Relaxed structures from a DFT study of B on Te's site in Sb2Te3 (R-3m)

They can include metastable forms and reference structures, such as a clean host or a free molecule. Learned potentials proposed many of the starting structures, and made any amorphous part.

A periodic cell (BSb20Te29, charge -2, atomic moments summing to 0.5 μB), relaxed in HSE06:
50
Lattice="10.7161 -3.7122 0 -4.2864 2.4748 -10.3073 0 14.8487 0" pbc="T T T"
Te -4.276 2.48 -10.305
Te -2.134 6.172 -10.304
Te 2.146 6.158 -10.268
Te -2.143 13.63 -10.301
Te 2.148 13.579 -10.262
Te -0.02 2.497 -10.24
Te 4.325 2.486 -10.24
Sb -2.188 16.149 -8.456
Sb 6.398 1.229 -8.359
Sb 4.302 4.946 -8.368
Sb 2.163 8.545 -8.389
Sb 6.519 8.706 -8.381
Sb 0.057 12.396 -8.387
Sb 4.254 12.363 -8.372
Sb 2.105 1.225 -8.29
Sb -0.012 4.883 -8.332
Sb -2.117 8.657 -8.308
Te 4.302 -0.016 -6.655
Te 6.413 3.713 -6.672
Te -0.024 7.441 -6.657
Te 4.258 7.441 -6.681
Te -2.161 11.146 -6.682
Te 2.136 11.147 -6.721
Te 6.416 11.131 -6.731
Te -0.012 14.859 -6.69
Te -2.176 3.696 -6.646
Te 2.13 3.715 -6.649
Te 4.307 2.379 -3.682
Te 8.609 2.369 -3.669
Te 4.374 9.933 -3.663
Te 2.202 13.648 -3.691
Te -0.037 2.487 -3.642
Te 2.184 6.167 -3.578
Te 6.453 6.163 -3.603
Te 0.015 9.894 -3.605
Te 8.535 9.914 -3.644
B 6.415 -1.213 -2.978
Sb 8.263 -2.25 -2.197
Sb 6.404 0.914 -2.221
Sb 4.564 12.561 -2.233
Sb 2.085 1.237 -1.957
Sb 8.563 4.89 -1.959
Sb 0.016 12.41 -1.975
Sb 4.317 4.905 -1.95
Sb -0.004 4.958 -1.912
Sb 2.189 8.72 -1.949
Sb 6.453 8.687 -1.935
Te 0.017 7.419 -0.017
Te 4.284 7.407 -0.016
Te 8.579 7.406 -0.04

A periodic cell (BSb20Te29, charge -3), relaxed in HSE06:
50
Lattice="10.7161 -3.7122 0 -4.2864 2.4748 -10.3073 0 14.8487 0" pbc="T T T"
Te 6.425 -1.219 -10.304
Te 2.163 6.148 -10.267
Te -2.134 6.176 -10.282
Te -2.13 13.637 -10.299
Te 2.153 13.555 -10.269
Te -0.028 2.513 -10.236
Te 4.322 2.493 -10.223
Sb -2.183 16.152 -8.462
Sb 6.392 1.244 -8.369
Sb 4.327 4.947 -8.372
Sb 2.176 8.536 -8.386
Sb 6.528 8.726 -8.369
Sb 0.061 12.399 -8.401
Sb 4.252 12.352 -8.37
Sb 2.098 1.22 -8.291
Sb -0.032 4.865 -8.325
Sb -2.106 8.668 -8.308
Te 2.126 3.707 -6.655
Te 6.417 3.707 -6.655
Te -2.164 11.139 -6.659
Te 6.421 11.141 -6.693
Te 2.136 11.155 -6.71
Te -0.023 14.852 -6.679
Te 4.295 -0.017 -6.644
Te -2.171 3.676 -6.623
Te -0.008 7.46 -6.644
Te 4.256 7.452 -6.644
Te 4.241 2.416 -3.682
Te 8.648 2.391 -3.659
Te 8.543 9.838 -3.67
Te 4.379 9.861 -3.687
Te 2.181 13.681 -3.66
Te -0.052 2.52 -3.642
Te 6.454 6.115 -3.601
Te 2.186 6.174 -3.56
Te 0.042 9.9 -3.611
B 6.397 -1.205 -3.043
Sb 6.396 0.858 -2.296
Sb 8.189 -2.198 -2.25
Sb 4.623 12.59 -2.235
Sb 2.062 1.263 -1.973
Sb 4.303 4.884 -1.951
Sb 6.457 8.657 -1.968
Sb -0.008 12.426 -1.994
Sb 8.583 4.891 -1.946
Sb 0.004 4.966 -1.91
Sb 2.212 8.727 -1.95
Te 0.023 7.423 0
Te 4.287 7.398 -0.003
Te 8.591 7.407 -0.034

A periodic cell (BSb20Te29, charge +1), relaxed in r2SCAN+rVV10:
50
Lattice="10.7161 -3.7122 0 -4.2864 2.4748 -10.3073 0 14.8487 0" pbc="T T T"
Te 4.258 2.593 -10.255
Te 4.254 9.856 -10.3
Te 2.123 13.634 -10.273
Te -2.145 13.674 -10.258
Te 2.141 6.138 -10.152
Te -2.125 6.196 -10.208
Te 6.445 6.176 -10.221
Te -0.078 2.505 -10.076
Sb 6.51 8.53 -8.562
Sb 6.304 1.421 -8.465
Sb 2.067 1.497 -8.471
Sb 0.043 5.119 -8.389
Sb 2.182 8.568 -8.298
Sb 4.222 12.411 -8.336
Sb -2.102 8.614 -8.197
Sb 4.292 5.018 -8.112
Sb 0 12.408 -8.065
Sb -2.115 16.087 -8.105
Te 4.37 -0.029 -6.597
Te 4.307 7.505 -6.566
Te -2.218 11.153 -6.578
Te 2.132 11.186 -6.58
Te 6.424 3.722 -6.529
Te 2.148 3.753 -6.549
Te 0.009 7.455 -6.512
Te 0.007 14.922 -6.519
Te -2.441 3.646 -6.44
Te 6.262 11.659 -6.221
B 6.268 -0.964 -5.672
Te 0.068 2.491 -3.708
Te 0.026 9.899 -3.662
Te 2.082 13.616 -3.714
Te 8.576 2.441 -3.597
Te 6.446 6.159 -3.648
Te 2.263 6.265 -3.601
Te 8.571 9.918 -3.589
Te 4.332 9.977 -3.636
Te 4.7 1.975 -3.549
Sb 6.259 -0.451 -3.374
Sb 2.214 1.256 -2.161
Sb 0.02 5.004 -2.17
Sb 4.276 12.523 -2.137
Sb 8.594 4.906 -2.039
Sb 6.471 8.703 -1.929
Sb 2.196 8.804 -1.912
Sb -0.034 12.351 -1.914
Sb 4.346 5.104 -1.805
Sb 8.634 -2.531 -1.698
Te 10.683 -3.646 -0.048
Te 4.289 7.402 -0.005
